Relaxed structures: YS

In YS, every S atom was replaced by N, P or Se. Each began in the structure of YS, and the atoms and the lattice relaxed within its symmetry.

YSe (Fm-3m), held on the lattice of YS, relaxed in PBE (VASP):
{"group": "Fm-3m", "cell": {"a": 5.528}, "sites": [["Se", "4a", 0, 0, 0], ["Y", "4b", 0, 0, 0.5]]}
